HfPt2NiGe2 (P-4m2)

This crystal was modelled from ZrPd2NiGe2 (P-4m2; itself made from PdNiGe by substitution) by replacing Zr by Hf, then replacing Pd by Pt.

Structure relaxed by PBEsol in the program VASP. Also run on that structure: the hybrid HSE06 (VASP). Relaxed separately: the machine-learned potential MACE-MPA-0.

Computing times, on virtual CPUs of a shared AMD EPYC server
Method | k-points | One run
PBEsol (VASP) | 10×10×6 | not given
r2SCAN (GPAW) | 10×10×6 | 3.4 min on 8 CPUs
MS1 (VASP) | 10×10×6 | not given
HSE06 (VASP) | 8×8×6 | not given
MACE-MPA-0 | n/a | under 1 s on 1 CPU
One run is the wall time to compute the 6-atom cell from scratch, at fixed geometry with those k-points, plus any analysis of its bands, orbitals and charges, which differs between methods. HSE06 (VASP) takes its exact exchange from every second k-point along each axis.

A machine-learned potential finds that this structure, once disturbed, distorts and gains at least 40 meV per atom. The properties listed below are for a state with no moment on Ni. HSE06 tends to make a metal's bands too wide and its moments too large, so a GGA is often nearer to measurement. The density of states is a broadened average over interpolated bands, and can be 20% or more from the value at the Fermi level itself.

The crystal is tetragonal (P-4m2). Its primitive cell in POSCAR format:
HfPt2NiGe2
1.0
3.7839 0 0
0 3.7839 0
0 0 6.7082
Ni Ge Hf Pt
1 2 1 2
Direct
0.5 0.5 0
0.5 0 0.3339
0 0.5 0.6661
0 0 0
0.5 0 0.713
0 0.5 0.287

At 0 K, MACE-MPA-0 finds it unstable against strain.

Property | PBEsol | HSE06 | MACE-MPA-0
Formation energy (eV/atom) | −0.484 | n/a | −0.487
Volume per atom (Å³) | 16.01 | n/a | 16.50
Density of states at E_F (states/eV per atom) | 0.56 | 0.44 | n/a

It has no band gap in PBEsol. It has none in HSE06 either.